Computed properties of Cd6BeS3Te4 (R3m)

This crystal was derived from Cd6HgS3Te4 (R3m; itself made from CdTe by substitution) by replacing Hg by Be.

Method
Structure relaxed by r2SCAN in the program VASP. Also run on that structure: the hybrid HSE06 (VASP). Relaxed separately: PBEsol (VASP).

Computing times, on virtual CPUs of a shared Intel Xeon server
Method | k-points | One run
r2SCAN (VASP) | 7×7×7 | 4.4 min on 16 CPUs
PBEsol (VASP) | 7×7×7 | 3.4 min on 4 CPUs
HSE06 (VASP) | 4×4×4 | 22 min on 16 CPUs
One run is the wall time to compute the 14-atom cell from scratch, at fixed geometry with those k-points, plus any analysis of its bands, orbitals and charges, which differs between methods.

Spin-orbit coupling is left out of the properties listed below, though the crystal holds Te. The formation energy's elemental references include the S8 molecule.

Properties
Property | r2SCAN | HSE06 | PBEsol
Band gap (eV) | 0.53 | 0.95 | 0.06
Formation energy (eV/atom) | −0.587 | n/a | −0.419
Volume per atom (Å³) | 29.05 | n/a | 28.24
Harmonic-mean electron mass (m_e) | 0.127 | n/a | n/a
Harmonic-mean hole mass (m_e) | 0.30 | n/a | n/a

In r2SCAN the gap is direct; the valence edge is mainly Te p.

Stability
At 0 K, the machine-learned potential PET-MAD-S 1.6 finds no imaginary vibration in a supercell of 56 atoms.

Structure
The crystal is trigonal (R3m). Its primitive cell in POSCAR format:
Cd6BeS3Te4
1.0
2.1664 3.7524 0
-2.1664 3.7524 0
0 -2.5016 25.0167
S Cd Te Be
3 6 4 1
Direct
0.2454 0.2454 0.7362
0.535 0.535 0.6049
0.3958 0.3958 0.1874
0.999 0.999 0.9969
0.2791 0.2791 0.8373
0.5689 0.5689 0.7068
0.8583 0.8583 0.5748
0.4295 0.4295 0.2886
0.7191 0.7191 0.1574
0.9617 0.9617 0.885
0.8204 0.8204 0.4613
0.1119 0.1119 0.3358
0.6815 0.6815 0.0445
0.1444 0.1444 0.4331

Be has 4 Te at 2.44 to 2.60 Å.